Relaxed structures: La2Ir3RhGe4

One point defect at a time was put into La2Ir3RhGe4: Ge vacancy (site 1 of 3); Rh-on-Ge antisite (site 1 of 3); Ir-on-Ge antisite (site 3 of 3). The perfect cell has 30 atoms. Its lattice was held, and the atoms relaxed.

A neutral Ge vacancy (site 1 of 3) in La2Ir3RhGe4 (P-4m2), 30-atom cell, relaxed in r2SCAN:
{"group": "C222", "cell": {"a": 6.079, "b": 18.238, "c": 10.122}, "sites": [["Ge", "2d", 0, 0, 0.5], ["Ge", "4h", 0, 0.1646, 0.5], ["Ge", "4h", 0, 0.3394, 0.5], ["Ge", "4k", 0.25, 0.25, 0.8688], ["Ge", "8l", 0.2481, 0.4163, 0.1272], ["Ir", "2b", 0, 0.5, 0], ["Ir", "4g", 0, 0.1671, 0], ["Ir", "4k", 0.25, 0.25, 0.6208], ["Ir", "8l", 0.2478, 0.4192, 0.3707], ["La", "4k", 0.25, 0.25, 0.2587], ["La", "8l", 0.2487, 0.0821, 0.7426], ["Rh", "2a", 0, 0, 0], ["Rh", "4g", 0, 0.3324, 0]]}

A neutral Ge vacancy (site 1 of 3) in La2Ir3RhGe4 (P-4m2), 30-atom cell, relaxed in PBEsol:
{"group": "C222", "cell": {"a": 6.029, "b": 18.087, "c": 10.092}, "sites": [["Ge", "2d", 0, 0, 0.5], ["Ge", "4h", 0, 0.1629, 0.5], ["Ge", "4h", 0, 0.339, 0.5], ["Ge", "4k", 0.25, 0.25, 0.867], ["Ge", "8l", 0.248, 0.4159, 0.1281], ["Ir", "2b", 0, 0.5, 0], ["Ir", "4g", 0, 0.1674, 0], ["Ir", "4k", 0.25, 0.25, 0.6201], ["Ir", "8l", 0.2426, 0.4212, 0.3714], ["La", "4k", 0.25, 0.25, 0.2595], ["La", "8l", 0.2479, 0.0824, 0.7446], ["Rh", "2a", 0, 0, 0], ["Rh", "4g", 0, 0.332, 0]]}

A neutral Rh-on-Ge antisite (site 1 of 3) in La2Ir3RhGe4 (P-4m2), 30-atom cell, relaxed in r2SCAN:
{"group": "C222", "cell": {"a": 6.079, "b": 18.238, "c": 10.122}, "sites": [["Ge", "2d", 0, 0, 0.5], ["Ge", "4h", 0, 0.1653, 0.5], ["Ge", "4h", 0, 0.3396, 0.5], ["Ge", "4k", 0.25, 0.25, 0.8681], ["Ge", "8l", 0.2492, 0.4156, 0.1258], ["Ir", "2b", 0, 0.5, 0], ["Ir", "4g", 0, 0.1679, 0], ["Ir", "4k", 0.25, 0.25, 0.6205], ["Ir", "8l", 0.2414, 0.0836, 0.3676], ["La", "4k", 0.25, 0.25, 0.2588], ["La", "8l", 0.2474, 0.083, 0.7471], ["Rh", "2a", 0, 0, 0], ["Rh", "2c", 0, 0.5, 0.5], ["Rh", "4g", 0, 0.3318, 0]]}

A neutral Rh-on-Ge antisite (site 1 of 3) in La2Ir3RhGe4 (P-4m2), 30-atom cell, relaxed in PBEsol:
{"group": "C222", "cell": {"a": 6.029, "b": 18.087, "c": 10.092}, "sites": [["Ge", "2d", 0, 0, 0.5], ["Ge", "4h", 0, 0.1652, 0.5], ["Ge", "4h", 0, 0.3396, 0.5], ["Ge", "4k", 0.25, 0.25, 0.8669], ["Ge", "8l", 0.2493, 0.4155, 0.1259], ["Ir", "2b", 0, 0.5, 0], ["Ir", "4g", 0, 0.1682, 0], ["Ir", "4k", 0.25, 0.25, 0.6209], ["Ir", "8l", 0.2415, 0.0834, 0.3667], ["La", "4k", 0.25, 0.25, 0.2584], ["La", "8l", 0.248, 0.0828, 0.7476], ["Rh", "2a", 0, 0, 0], ["Rh", "2c", 0, 0.5, 0.5], ["Rh", "4g", 0, 0.3316, 0]]}

A neutral Ir-on-Ge antisite (site 3 of 3) in La2Ir3RhGe4 (P-4m2), 30-atom cell, relaxed in r2SCAN:
30
Lattice="4.2988 -4.2988 0 4.2988 8.5976 0 0 0 10.1219" pbc="T T T"
Rh 4.299 0 0.021
Ir 2.149 2.149 0.029
Ir 6.487 2.142 0.017
Rh 4.291 4.321 0.029
Ir 6.41 6.455 0.017
Rh 4.306 8.576 0.029
Ge 2.148 -0.005 1.309
Ge 6.45 0.005 1.309
Ge 6.448 4.299 1.292
La 4.299 6.448 2.548
La 4.305 -2.147 2.571
La 4.292 2.147 2.571
Ir 2.174 0.013 3.794
Ir 6.423 -0.013 3.794
Ir 6.448 4.299 3.763
Ge 4.301 -4.263 5.017
Ge 2.191 -2.152 5.025
Ge 6.406 2.152 5.025
Ge 4.297 4.263 5.017
Ge 4.299 0 5.113
Ge 2.149 2.149 5.099
Ir 4.299 6.448 6.219
Ir 4.293 -2.168 6.375
Ir 4.305 2.168 6.375
La 2.132 -0.013 7.584
La 2.167 4.312 7.584
La 6.448 4.299 7.636
Ir 4.299 6.448 8.57
Ge 4.295 -2.15 8.865
Ge 4.303 2.15 8.865

A neutral Ir-on-Ge antisite (site 3 of 3) in La2Ir3RhGe4 (P-4m2), 30-atom cell, relaxed in PBEsol:
30
Lattice="4.2632 -4.2632 0 4.2632 8.5263 0 0 0 10.0921" pbc="T T T"
Rh 4.263 0 0.023
Ir 2.132 2.132 0.03
Ir 6.442 2.126 0.011
Rh 4.257 4.293 0.024
Ir 6.348 6.4 0.011
Rh 4.269 8.497 0.024
Ge 2.131 -0.005 1.313
Ge 6.396 0.005 1.313
Ge 6.395 4.263 1.296
La 4.263 6.395 2.538
La 4.271 -2.128 2.559
La 4.255 2.128 2.559
Ir 6.395 4.263 3.744
Ir 2.16 0.015 3.775
Ir 6.366 -0.015 3.775
Ge 4.267 -4.225 5.001
Ge 2.176 -2.134 5.01
Ge 6.351 2.134 5.01
Ge 4.259 4.225 5.001
Ge 4.263 0 5.102
Ge 2.132 2.132 5.085
Ir 4.263 6.395 6.201
Ir 4.26 -2.149 6.367
Ir 4.267 2.149 6.367
La 2.112 -0.016 7.568
La 2.151 4.279 7.568
La 6.395 4.263 7.616
Ir 4.263 6.395 8.547
Ge 4.257 -2.133 8.834
Ge 4.269 2.133 8.834
